Relaxed structures: BeHg2Zn

A uniaxial stress strained BeHg2Zn along [001]. Positive strain is tensile. Indices refer to the conventional cell of the ordered crystal (P21). The atoms and the rest of the lattice relaxed, so that the only stress is the imposed one.

BeHg2Zn (P21), relaxed in PBEsol (VASP):
{"group": "P2_1", "cell": {"a": 4.709, "b": 4.815, "c": 6.364, "beta": 100.21}, "sites": [["Be", "2a", 0.3346, 0.3161, 0.7488], ["Hg", "2a", 0.1381, 0.7916, 0.1093], ["Hg", "2a", 0.4983, 0.8106, 0.7403], ["Zn", "2a", 0.0326, 0.0816, 0.4686]]}

BeHg2Zn (P21), -0.5% uniaxial strain along [001], relaxed in PBEsol (VASP):
{"group": "P2_1", "cell": {"a": 4.714, "b": 4.82, "c": 6.331, "beta": 100.07}, "sites": [["Be", "2a", 0.3352, 0.3164, 0.7488], ["Hg", "2a", 0.1384, 0.791, 0.1088], ["Hg", "2a", 0.499, 0.8106, 0.7391], ["Zn", "2a", 0.0314, 0.0819, 0.4691]]}

BeHg2Zn (P21), -1% uniaxial strain along [001], relaxed in PBEsol (VASP):
{"group": "P2_1", "cell": {"a": 4.719, "b": 4.824, "c": 6.3, "beta": 99.92}, "sites": [["Be", "2a", 0.3357, 0.3167, 0.7489], ["Hg", "2a", 0.1388, 0.7904, 0.1081], ["Hg", "2a", 0.4997, 0.8107, 0.7378], ["Zn", "2a", 0.0303, 0.0822, 0.4694]]}

BeHg2Zn (P21), -1.5% uniaxial strain along [001], relaxed in PBEsol (VASP):
{"group": "P2_1", "cell": {"a": 4.723, "b": 4.828, "c": 6.268, "beta": 99.74}, "sites": [["Be", "2a", 0.3362, 0.3169, 0.7488], ["Hg", "2a", 0.1391, 0.7901, 0.1074], ["Hg", "2a", 0.4995, 0.3108, 0.2637], ["Zn", "2a", 0.0289, 0.0822, 0.4701]]}

BeHg2Zn (P21), -1.5% uniaxial strain along [001], other dimensions held, relaxed in PBEsol (VASP):
{"group": "P2_1", "cell": {"a": 4.707, "b": 4.815, "c": 6.268, "beta": 100.04}, "sites": [["Be", "2a", 0.3363, 0.3165, 0.7496], ["Hg", "2a", 0.1384, 0.7908, 0.1073], ["Hg", "2a", 0.4985, 0.3106, 0.2628], ["Zn", "2a", 0.0293, 0.0821, 0.47]]}
